Computed properties of Na2LaBiSb (P4/nmm)

This crystal was derived from Na2NdBiSb (P4/nmm; itself made from Li2NdSb2 by substitution) by replacing Nd by La.

The geometry is from PBEsol (VASP, 500 eV cutoff) under symmetry constraints. Values from the machine-learned potential PET-OMat-S follow a separate relaxation.

Computing times, on virtual CPUs of a shared server
Method | k-points | One run
PBEsol (VASP) | 7×7×3 | 2 min on 6 CPUs
r2SCAN (VASP) | 7×7×3 | 27 min on 2 CPUs
PET-OMat-S | n/a | under 1 s on 1 CPU
One run is the wall time to compute the 10-atom cell from scratch, at fixed geometry with those k-points, plus any analysis of its bands, orbitals and charges, which differs between methods.

A machine-learned potential finds that this structure, once disturbed, distorts and gains at least 137 meV per atom. The density of states is a broadened average over interpolated bands, and can be 20% or more from the value at the Fermi level itself. The orbitals' densities at the program's own Fermi level add up to more than the PBEsol density of states. Two such values in three are over 10% too low, and some by half.

The crystal is tetragonal (P4/nmm). Its primitive cell in POSCAR format:
Na2LaBiSb
1.0
4.8372 0 0
0 4.8372 0
0 0 12.6099
Na Sb La Bi
4 2 2 2
Direct
0 0.5 0.3806
0.5 0 0.6194
0 0 0
0.5 0.5 0
0 0 0.5
0.5 0.5 0.5
0 0.5 0.7059
0.5 0 0.2941
0.5 0 0.8364
0 0.5 0.1636

Formation energy (eV/atom): PBEsol gives −0.434, PET-OMat-S gives −0.432
Volume per atom (Å³): PBEsol gives 29.50, PET-OMat-S gives 31.09
Density of states at E_F (states/eV per atom): PBEsol gives 0.18

It has no band gap in PBEsol, and the states at the Fermi level are mainly La d, Sb p and La f.

At 0 K, PET-OMat-S finds it unstable against strain.